Relaxed structures: CO2

Hydrostatic pressure was applied to CO2. The atoms and the lattice relaxed at each pressure.

CO2 (Pa-3), at 0.5 GPa, relaxed in HSE06+D3 (VASP):
{"group": "Pa-3", "cell": {"a": 5.577}, "sites": [["C", "4a", 0, 0, 0], ["O", "8c", 0.1203, 0.1203, 0.1203]]}

CO2 (Pa-3), at 0.5 GPa, relaxed in rev-vdW-DF2 (VASP):
{"group": "Pa-3", "cell": {"a": 5.466}, "sites": [["C", "4a", 0, 0, 0], ["O", "8c", 0.124, 0.124, 0.124]]}

CO2 (Pa-3), at 0.5 GPa, relaxed in r2SCAN+D3(BJ) (VASP):
{"group": "Pa-3", "cell": {"a": 5.391}, "sites": [["C", "4a", 0, 0, 0], ["O", "8c", 0.1249, 0.1249, 0.1249]]}

CO2 (Pa-3), at 1 GPa, relaxed in HSE06+D3 (VASP):
{"group": "Pa-3", "cell": {"a": 5.486}, "sites": [["C", "4a", 0, 0, 0], ["O", "8c", 0.1222, 0.1222, 0.1222]]}

CO2 (Pa-3), at 1 GPa, relaxed in rev-vdW-DF2 (VASP):
{"group": "Pa-3", "cell": {"a": 5.404}, "sites": [["C", "4a", 0, 0, 0], ["O", "8c", 0.1254, 0.1254, 0.1254]]}

CO2 (Pa-3), at 1 GPa, relaxed in r2SCAN+D3(BJ) (VASP):
{"group": "Pa-3", "cell": {"a": 5.338}, "sites": [["C", "4a", 0, 0, 0], ["O", "8c", 0.1261, 0.1261, 0.1261]]}

CO2 (Pa-3), at 1.5 GPa, relaxed in HSE06+D3 (VASP):
{"group": "Pa-3", "cell": {"a": 5.441}, "sites": [["C", "4a", 0, 0, 0], ["O", "8c", 0.1232, 0.1232, 0.1232]]}

CO2 (Pa-3), at 1.5 GPa, relaxed in rev-vdW-DF2 (VASP):
{"group": "Pa-3", "cell": {"a": 5.351}, "sites": [["C", "4a", 0, 0, 0], ["O", "8c", 0.1265, 0.1265, 0.1265]]}

CO2 (Pa-3), at 1.5 GPa, relaxed in r2SCAN+D3(BJ) (VASP):
{"group": "Pa-3", "cell": {"a": 5.297}, "sites": [["C", "4a", 0, 0, 0], ["O", "8c", 0.127, 0.127, 0.127]]}

CO2 (Pa-3), at 2 GPa, relaxed in HSE06+D3 (VASP):
{"group": "Pa-3", "cell": {"a": 5.39}, "sites": [["C", "4a", 0, 0, 0], ["O", "8c", 0.1243, 0.1243, 0.1243]]}

CO2 (Pa-3), at 2 GPa, relaxed in rev-vdW-DF2 (VASP):
{"group": "Pa-3", "cell": {"a": 5.308}, "sites": [["C", "4a", 0, 0, 0], ["O", "8c", 0.1276, 0.1276, 0.1276]]}

CO2 (Pa-3), at 2 GPa, relaxed in r2SCAN+D3(BJ) (VASP):
{"group": "Pa-3", "cell": {"a": 5.259}, "sites": [["C", "4a", 0, 0, 0], ["O", "8c", 0.1279, 0.1279, 0.1279]]}
